Relaxed structures: GaS

Sheets with different numbers of (0001) layers were taken from layered GaS, stacked as in the bulk. Each sheet stands free in vacuum, and its atoms and in-plane lattice relaxed.

A sheet of GaS (P63/mmc), 2 layers, relaxed in PBE+D3(BJ) (VASP):
8
Lattice="3.5865 0 0 -1.7932 3.106 0 0 0 25.3351" pbc="T T F"
S 0 2.071 6.485
Ga 1.793 1.035 7.58
Ga 1.793 1.035 10.03
S 0 2.071 11.121
S 1.793 1.035 14.214
Ga 0 2.071 15.305
Ga 0 2.071 17.755
S 1.793 1.035 18.85

A sheet of GaS (P63/mmc), 4 layers, relaxed in PBE+D3(BJ) (VASP):
16
Lattice="3.5857 0 0 -1.7929 3.1053 0 0 0 40.7516" pbc="T T F"
S 0 2.07 6.498
Ga 1.793 1.035 7.593
Ga 1.793 1.035 10.043
S 0 2.07 11.134
S 1.793 1.035 14.22
Ga 0 2.07 15.31
Ga 0 2.07 17.757
S 1.793 1.035 18.846
S 0 2.07 21.905
Ga 1.793 1.035 22.995
Ga 1.793 1.035 25.441
S 0 2.07 26.532
S 1.793 1.035 29.618
Ga 0 2.07 30.709
Ga 0 2.07 33.158
S 1.793 1.035 34.254
